Relaxed structures: La2NiTiO6

In La2NiTiO6, every Ti atom was replaced by V, Zr or Hf. Each began in the structure of La2NiTiO6, and the atoms and the lattice relaxed within its symmetry.

La2NiTiO6 (R-3), spin-polarized, not the ground state, relaxed in PBEsol:
{"group": "R-3", "cell": {"a": 5.551, "c": 13.207}, "sites": [["La", "6c", 0, 0, 0.2486], ["Ni", "3a", 0, 0, 0], ["O", "18f", 0.0086, 0.4343, 0.2493], ["Ti", "3b", 0, 0, 0.5]]}

La2NiZrO6 (R-3), spin-polarized, not the ground state, unstable to distortion according to a learned potential, relaxed in PBEsol:
{"group": "R-3", "cell": {"a": 5.72, "c": 13.466}, "sites": [["La", "6c", 0, 0, 0.2434], ["Ni", "3a", 0, 0, 0], ["O", "18f", 0.0037, 0.5887, 0.7503], ["Zr", "3b", 0, 0, 0.5]]}

La2NiZrO6 (R-3), spin-polarized, not the ground state, unstable to distortion according to a learned potential, relaxed in r2SCAN:
{"group": "R-3", "cell": {"a": 5.751, "c": 13.659}, "sites": [["La", "6c", 0, 0, 0.2453], ["Ni", "3a", 0, 0, 0], ["O", "18f", 0.0018, 0.5876, 0.7503], ["Zr", "3b", 0, 0, 0.5]]}

La2NiHfO6 (R-3), spin-polarized, not the ground state, relaxed in PBEsol:
{"group": "R-3", "cell": {"a": 5.704, "c": 13.463}, "sites": [["Hf", "3b", 0, 0, 0.5], ["La", "6c", 0, 0, 0.2447], ["Ni", "3a", 0, 0, 0], ["O", "18f", 0.0014, 0.5864, 0.75]]}

La2NiHfO6 (R-3), spin-polarized, not the ground state, relaxed in r2SCAN:
{"group": "R-3", "cell": {"a": 5.731, "c": 13.644}, "sites": [["Hf", "3b", 0, 0, 0.5], ["La", "6c", 0, 0, 0.2464], ["Ni", "3a", 0, 0, 0], ["O", "18f", 0.0004, 0.4153, 0.2499]]}

La2NiZrO6 (R-3), held on the lattice of La2NiTiO6, spin-polarized, relaxed in HSE06:
{"group": "R-3", "cell": {"a": 5.58, "c": 13.346}, "sites": [["La", "6c", 0, 0, 0.2468], ["Ni", "3a", 0, 0, 0], ["O", "18f", 0.0032, 0.5851, 0.7495], ["Zr", "3b", 0, 0, 0.5]]}

La2NiZrO6 (R-3), held on the lattice of La2NiTiO6, spin-polarized, relaxed in PBEsol:
{"group": "R-3", "cell": {"a": 5.551, "c": 13.207}, "sites": [["La", "6c", 0, 0, 0.2461], ["Ni", "3a", 0, 0, 0], ["O", "18f", 0.0058, 0.5843, 0.7489], ["Zr", "3b", 0, 0, 0.5]]}

La2NiZrO6 (R-3), held on the lattice of La2NiTiO6, spin-polarized, relaxed in r2SCAN:
{"group": "R-3", "cell": {"a": 5.585, "c": 13.361}, "sites": [["La", "6c", 0, 0, 0.2469], ["Ni", "3a", 0, 0, 0], ["O", "18f", 0.0045, 0.5837, 0.7492], ["Zr", "3b", 0, 0, 0.5]]}
